Relaxed structures: In2MnFeO6

The amount of Cl in In2MnFeO6 was varied, by putting it in place of one O atom (next to 1 Fe and 3 In) in cells of 40 and 10 atoms. In each cell the atoms and the lattice relaxed.

Cl substituting for O (next to 1 Fe and 3 In) in In2MnFeO6 (P-6m2), 4.17% Cl, spin-polarized, not the ground state, relaxed in PBE:
{"group": "P3m1", "cell": {"a": 6.788, "c": 12.602}, "sites": [["Cl", "1a", 0, 0, 0.1551], ["Fe", "1a", 0, 0, 0.9666], ["Fe", "3d", 0.0016, 0.5008, 0.9951], ["In", "1c", "2/3", "1/3", 0.247], ["In", "1c", "2/3", "1/3", 0.7438], ["In", "3d", 0.1684, 0.3368, 0.7427], ["In", "3d", 0.1752, 0.3504, 0.2727], ["Mn", "1b", "1/3", "2/3", 0.5088], ["Mn", "3d", 0.3348, 0.1674, 0.5028], ["O", "1a", 0, 0, 0.815], ["O", "1b", "1/3", "2/3", 0.3575], ["O", "1b", "1/3", "2/3", 0.6584], ["O", "1c", "2/3", "1/3", 0.007], ["O", "1c", "2/3", "1/3", 0.5015], ["O", "3d", 0.01, 0.505, 0.1803], ["O", "3d", 0.167, 0.3339, 0.503], ["O", "3d", 0.1675, 0.3351, 0.9885], ["O", "3d", 0.3303, 0.1652, 0.3477], ["O", "3d", 0.3345, 0.1672, 0.6552], ["O", "3d", 0.5011, 0.0022, 0.8251]]}

Cl substituting for O (next to 1 Fe and 3 In) in In2MnFeO6 (P-6m2), 16.7% Cl, spin-polarized, not the ground state, relaxed in PBE (doubtful):
10
Lattice="3.4109 0 0 -1.7054 2.9539 0 0 0 14.8484" pbc="T T T"
Cl 0 1.969 2.863
In 1.705 0.985 4.7
O 0 0 5.47
O 1.705 0.985 7.567
Mn 0 0 7.767
O 0 0 9.826
In 1.705 0.985 10.849
O 0 1.969 11.948
Fe 0 1.969 13.9
O 1.705 0.985 14.2
